B3AlN2Sb2 (Pmm2)

This crystal was built from Ga3AlAs2Sb2 (Pmm2; itself made from GaSb by substitution) by replacing As by N, then replacing Ga by B.

Method
Structure relaxed by PBEsol in the program VASP. Relaxed separately: the machine-learned potential PET-OMAD-S.

Computing times, on virtual CPUs of a shared server
Method | k-points | One run
PBEsol (VASP) | 11×14×4 | 3 min on 1 CPU
PET-OMAD-S | n/a | under 1 s on 1 CPU
One run is the wall time to compute the 8-atom cell from scratch, at fixed geometry with those k-points, plus any analysis of its bands, orbitals and charges, which differs between methods.

An atom moved by 0.9 Å as the cell relaxed, so its bonds may not be those that it was built with. The cell's proportions changed by 66% as it relaxed. A machine-learned potential finds that this structure, once disturbed, distorts and gains at least 242 meV per atom. The density of states is a broadened average over interpolated bands, and can be 20% or more from the value at the Fermi level itself.

Structure
data_B3AlN2Sb2
_symmetry_space_group_name_H-M 'Pmm2'
_symmetry_Int_Tables_number 25
_cell_length_a 2.769
_cell_length_b 2.907
_cell_length_c 13.278
_cell_angle_alpha 90
_cell_angle_beta 90
_cell_angle_gamma 90
loop_
_atom_site_label
_atom_site_fract_x
_atom_site_fract_y
_atom_site_fract_z
Al1 0 0 0.9468
B1 0.5 0.5 0.3209
B2 0 0 0.4414
B3 0.5 0.5 0.8369
N1 0 0.5 0.3815
N2 0 0.5 0.8092
Sb1 0.5 0 0.1778
Sb2 0.5 0 0.5855

Stability
At 0 K, PET-OMAD-S finds almost no stiffness against one strain. In PBEsol it is unstable against its elements.

Properties
Method | Formation energy (eV/atom) | Volume per atom (Å³) | Density of states at E_F (states/eV per atom)
PBEsol | 0.209 | 13.36 | 0.20
PET-OMAD-S | 0.207 | 13.82 | n/a

It has no band gap in PBEsol.